Relaxed structures: SbFeO3

In SbFeO3, every Fe atom was replaced by Al, Sc or Ti. Each began in the structure of SbFeO3, and the atoms and the lattice relaxed within its symmetry.

SbFeO3 (P4mm), spin-polarized, unstable to distortion according to a learned potential, relaxed in rev-vdW-DF2 (VASP):
{"group": "P4mm", "cell": {"a": 3.654, "c": 4.782}, "sites": [["Fe", "1a", 0, 0, 0.518], ["O", "1a", 0, 0, 0.1372], ["O", "2c", 0, 0.5, 0.679], ["Sb", "1b", 0.5, 0.5, 0.9448]]}

SbAlO3 (P4mm), unstable to distortion according to a learned potential, relaxed in rev-vdW-DF2 (VASP):
{"group": "P4mm", "cell": {"a": 3.591, "c": 4.476}, "sites": [["Al", "1b", 0.5, 0.5, 0.4676], ["O", "1b", 0.5, 0.5, 0.8624], ["O", "2c", 0, 0.5, 0.3387], ["Sb", "1a", 0, 0, 0.0347]]}

SbTiO3 (P4mm), spin-polarized, not the ground state, unstable to distortion according to a learned potential, relaxed in rev-vdW-DF2 (VASP):
{"group": "P4mm", "cell": {"a": 3.82, "c": 4.497}, "sites": [["O", "1a", 0, 0, 0.1302], ["O", "2c", 0, 0.5, 0.6785], ["Sb", "1b", 0.5, 0.5, 0.9476], ["Ti", "1a", 0, 0, 0.5232]]}

SbAlO3 (P4mm), held on the lattice of SbFeO3, relaxed in rev-vdW-DF2 (VASP):
{"group": "P4mm", "cell": {"a": 3.654, "c": 4.782}, "sites": [["Al", "1a", 0, 0, 0.474], ["O", "1a", 0, 0, 0.8445], ["O", "2c", 0, 0.5, 0.3354], ["Sb", "1b", 0.5, 0.5, 0.0527]]}
